Relaxed structures: Cr2Ru

Hydrostatic pressure was applied to Cr2Ru. The atoms and the lattice relaxed at each pressure.

Cr2Ru (Fd-3m), relaxed in GAM (VASP):
{"group": "Fd-3m", "origin": 2, "cell": {"a": 6.65}, "sites": [["Cr", "16c", 0, 0, 0], ["Ru", "8b", 0.125, 0.125, 0.625]]}

Cr2Ru (Fd-3m), relaxed in LDA (Quantum ESPRESSO):
{"group": "Fd-3m", "origin": 2, "cell": {"a": 6.535}, "sites": [["Cr", "16c", 0, 0, 0], ["Ru", "8b", 0.125, 0.125, 0.625]]}

Cr2Ru (Fd-3m), relaxed in SCAN (VASP):
{"group": "Fd-3m", "origin": 2, "cell": {"a": 6.578}, "sites": [["Cr", "16c", 0, 0, 0], ["Ru", "8b", 0.125, 0.125, 0.625]]}

Cr2Ru (Fd-3m), at 1.5 GPa, relaxed in r2SCAN (VASP):
{"group": "Fd-3m", "origin": 2, "cell": {"a": 6.595}, "sites": [["Cr", "16c", 0, 0, 0], ["Ru", "8b", 0.125, 0.125, 0.625]]}

Cr2Ru (Fd-3m), at 1.5 GPa, relaxed in PBEsol (VASP):
{"group": "Fd-3m", "origin": 2, "cell": {"a": 6.574}, "sites": [["Cr", "16c", 0, 0, 0], ["Ru", "8b", 0.125, 0.125, 0.625]]}

Cr2Ru (Fd-3m), at 1.5 GPa, relaxed in GAM (VASP):
{"group": "Fd-3m", "origin": 2, "cell": {"a": 6.637}, "sites": [["Cr", "16c", 0, 0, 0], ["Ru", "8b", 0.125, 0.125, 0.625]]}

Cr2Ru (Fd-3m), at 1.5 GPa, relaxed in SCAN (VASP):
{"group": "Fd-3m", "origin": 2, "cell": {"a": 6.567}, "sites": [["Cr", "16c", 0, 0, 0], ["Ru", "8b", 0.125, 0.125, 0.625]]}

Cr2Ru (Fd-3m), at 3 GPa, relaxed in r2SCAN (VASP):
{"group": "Fd-3m", "origin": 2, "cell": {"a": 6.585}, "sites": [["Cr", "16c", 0, 0, 0], ["Ru", "8b", 0.125, 0.125, 0.625]]}

Cr2Ru (Fd-3m), at 3 GPa, relaxed in PBEsol (VASP):
{"group": "Fd-3m", "origin": 2, "cell": {"a": 6.563}, "sites": [["Cr", "16c", 0, 0, 0], ["Ru", "8b", 0.125, 0.125, 0.625]]}

Cr2Ru (Fd-3m), at 3 GPa, relaxed in GAM (VASP):
{"group": "Fd-3m", "origin": 2, "cell": {"a": 6.625}, "sites": [["Cr", "16c", 0, 0, 0], ["Ru", "8b", 0.125, 0.125, 0.625]]}

Cr2Ru (Fd-3m), at 3 GPa, relaxed in SCAN (VASP):
{"group": "Fd-3m", "origin": 2, "cell": {"a": 6.557}, "sites": [["Cr", "16c", 0, 0, 0], ["Ru", "8b", 0.125, 0.125, 0.625]]}

Cr2Ru (Fd-3m), at 4.5 GPa, relaxed in r2SCAN (VASP):
{"group": "Fd-3m", "origin": 2, "cell": {"a": 6.574}, "sites": [["Cr", "16c", 0, 0, 0], ["Ru", "8b", 0.125, 0.125, 0.625]]}

Cr2Ru (Fd-3m), at 4.5 GPa, relaxed in PBEsol (VASP):
{"group": "Fd-3m", "origin": 2, "cell": {"a": 6.552}, "sites": [["Cr", "16c", 0, 0, 0], ["Ru", "8b", 0.125, 0.125, 0.625]]}

Cr2Ru (Fd-3m), at 4.5 GPa, relaxed in GAM (VASP):
{"group": "Fd-3m", "origin": 2, "cell": {"a": 6.612}, "sites": [["Cr", "16c", 0, 0, 0], ["Ru", "8b", 0.125, 0.125, 0.625]]}

Cr2Ru (Fd-3m), at 4.5 GPa, relaxed in LDA (Quantum ESPRESSO):
{"group": "Fd-3m", "origin": 2, "cell": {"a": 6.504}, "sites": [["Cr", "16c", 0, 0, 0], ["Ru", "8b", 0.125, 0.125, 0.625]]}

Cr2Ru (Fd-3m), at 4.5 GPa, relaxed in SCAN (VASP):
{"group": "Fd-3m", "origin": 2, "cell": {"a": 6.547}, "sites": [["Cr", "16c", 0, 0, 0], ["Ru", "8b", 0.125, 0.125, 0.625]]}
